Relaxed structures: Pd2GeSi

Shear strain was applied to Pd2GeSi between [110] and [001]. The strain is the decrease of the right angle between them, in hundredths of a radian. Only the atoms relaxed in the strained cells.

Pd2GeSi (P4mm), relaxed in PBE (CP2K):
{"group": "P4mm", "cell": {"a": 3.478, "c": 5.134}, "sites": [["Ge", "1a", 0, 0, 0.838], ["Pd", "1a", 0, 0, 0.3326], ["Pd", "1b", 0.5, 0.5, 0.6604], ["Si", "1b", 0.5, 0.5, 0.169]]}

Pd2GeSi (P4mm), +0.75% shear strain between [110] and [001], relaxed in r2SCAN (VASP):
{"group": "Cm", "cell": {"a": 4.876, "b": 4.876, "c": 5.046, "beta": 90.43}, "sites": [["Ge", "2a", 0.0007, 0, 0.8405], ["Pd", "2a", 0.4996, 0.5, 0.3333], ["Pd", "2a", 0.5, 0, 0.6612], ["Si", "2a", 0.4997, 0, 0.1649]]}

Pd2GeSi (P4mm), +0.75% shear strain between [110] and [001], relaxed in PBEsol (VASP):
{"group": "Cm", "cell": {"a": 4.825, "b": 4.825, "c": 5.048, "beta": 90.43}, "sites": [["Ge", "2a", 0.0007, 0, 0.8414], ["Pd", "2a", 0.4996, 0.5, 0.3353], ["Pd", "2a", 0.5, 0, 0.6588], ["Si", "2a", 0.4998, 0, 0.1645]]}

Pd2GeSi (P4mm), +0.75% shear strain between [110] and [001], relaxed in PBE (CP2K):
{"group": "Cm", "cell": {"a": 4.92, "b": 4.92, "c": 5.133, "beta": 90.43}, "sites": [["Ge", "2a", 0.0007, 0, 0.838], ["Pd", "2a", 0.4996, 0.5, 0.3326], ["Pd", "2a", 0.4999, 0, 0.6604], ["Si", "2a", 0.4998, 0, 0.169]]}

Pd2GeSi (P4mm), +1.5% shear strain between [110] and [001], relaxed in r2SCAN (VASP):
{"group": "Cm", "cell": {"a": 4.876, "b": 4.876, "c": 5.046, "beta": 90.86}, "sites": [["Ge", "2a", 0.0014, 0, 0.8405], ["Pd", "2a", 0.4991, 0.5, 0.3333], ["Pd", "2a", 0.4999, 0, 0.6612], ["Si", "2a", 0.4995, 0, 0.165]]}

Pd2GeSi (P4mm), +1.5% shear strain between [110] and [001], relaxed in PBEsol (VASP):
{"group": "Cm", "cell": {"a": 4.825, "b": 4.825, "c": 5.048, "beta": 90.86}, "sites": [["Ge", "2a", 0.0014, 0, 0.8414], ["Pd", "2a", 0.4992, 0.5, 0.3352], ["Pd", "2a", 0.5, 0, 0.6588], ["Si", "2a", 0.4995, 0, 0.1646]]}

Pd2GeSi (P4mm), +1.5% shear strain between [110] and [001], relaxed in PBE (CP2K):
{"group": "Cm", "cell": {"a": 4.92, "b": 4.92, "c": 5.133, "beta": 90.86}, "sites": [["Ge", "2a", 0.0014, 0, 0.838], ["Pd", "2a", 0.4991, 0.5, 0.3326], ["Pd", "2a", 0.4998, 0, 0.6604], ["Si", "2a", 0.4997, 0, 0.169]]}

Pd2GeSi (P4mm), +2.25% shear strain between [110] and [001], relaxed in r2SCAN (VASP):
{"group": "Cm", "cell": {"a": 4.877, "b": 4.876, "c": 5.046, "beta": 91.29}, "sites": [["Ge", "2a", 0.0021, 0, 0.8405], ["Pd", "2a", 0.4987, 0.5, 0.3333], ["Pd", "2a", 0.4999, 0, 0.6613], ["Si", "2a", 0.4993, 0, 0.165]]}

Pd2GeSi (P4mm), +2.25% shear strain between [110] and [001], relaxed in PBEsol (VASP):
{"group": "Cm", "cell": {"a": 4.825, "b": 4.825, "c": 5.049, "beta": 91.29}, "sites": [["Ge", "2a", 0.002, 0, 0.8414], ["Pd", "2a", 0.4988, 0.5, 0.3352], ["Pd", "2a", 0.4999, 0, 0.6588], ["Si", "2a", 0.4993, 0, 0.1646]]}

Pd2GeSi (P4mm), +2.25% shear strain between [110] and [001], relaxed in PBE (CP2K):
{"group": "Cm", "cell": {"a": 4.92, "b": 4.92, "c": 5.133, "beta": 91.29}, "sites": [["Ge", "2a", 0.0021, 0, 0.838], ["Pd", "2a", 0.4987, 0.5, 0.3326], ["Pd", "2a", 0.4997, 0, 0.6604], ["Si", "2a", 0.4995, 0, 0.169]]}
